Crystal record: UIr2Si2 (I4/mmm)

The starting structure is Materials Project mp-20260.

PBEsol: plane-wave DFT (our DFT code), gave the structure
HSE06: hybrid DFT (our DFT code), at the PBEsol geometry

Computing times, on virtual CPUs of a shared AMD EPYC server
Method | k-points | One run
PBEsol (our DFT code) | 8×8×3 | 92 s on 1 CPU
r2SCAN (VASP) | 8×8×3 | not given
HSE06 (our DFT code) | 8×8×3 | 4.3 min on 12 CPUs
HISS (our DFT code) | 8×8×3 | 6.6 min on 12 CPUs
One run is the wall time to compute the 10-atom cell from scratch, at fixed geometry with those k-points, plus any analysis of its bands, orbitals and charges, which differs between methods.

Several 5f metals to which DFT gives moments, such as δ-Pu and UAl2, really have no magnetic order. Spin-orbit coupling is strong in a 5f shell, and a method leaves it out unless its name or settings say otherwise. Spin-orbit coupling splits 5f bands by about 1 eV, so the gaps, masses and densities of states of a method without it are rough. PBEsol: Without a Hubbard U, the 5f levels lie too near the Fermi level, and PBEsol's volumes for magnetic 5f compounds are typically 4 to 5% below the measured ones. HSE06: A partly filled 5f shell can settle in one of several states, which need not be the lowest, nor the same in every cell. HSE06 tends to make a metal's bands too wide and its moments too large, so a GGA is often nearer to measurement. The density of states is a broadened average over interpolated bands, and can be 20% or more from the value at the Fermi level itself. Bulk UIr2Si2 was computed with one antiparallel order, which can lower its symmetry. At its relaxed geometry under PBEsol, the parallel order ends about 45 meV per magnetic atom higher, and no other order was tried.

The crystal is tetragonal (I4/mmm). Its 10-atom cell in POSCAR format:
UIr2Si2
1.0
3.9908 0 0
0 3.9908 0
0 0 9.9966
Si Ir U
4 4 2
Direct
0 0 0.6163
0.5 0.5 0.8837
0.5 0.5 0.1163
0 0 0.3837
0 0.5 0.75
0.5 0 0.75
0.5 0 0.25
0 0.5 0.25
0 0 0
0.5 0.5 0.5

Method | Formation energy (eV/atom) | Volume per atom (Å³) | Bulk modulus (GPa) | Density of states within 0.4 eV of E_F (states/eV per atom)
PBEsol | −0.767 | 15.92 | 210 | 1.37
HSE06 | n/a | n/a | n/a | 0.25

It has no band gap in PBEsol, and the states at the Fermi level are mainly U f. It has none in HSE06 or HISS either. r2SCAN in the program VASP disagrees on the formation energy, giving −0.991 eV/atom. r2SCAN-L in the program VASP has no result, as it failed a test of convergence.

A sample of this composition has been made, with a cell that fits P4/nmm (Szlawska et al., 2023).

At 0 K, PBEsol finds no imaginary vibration at the zone centre.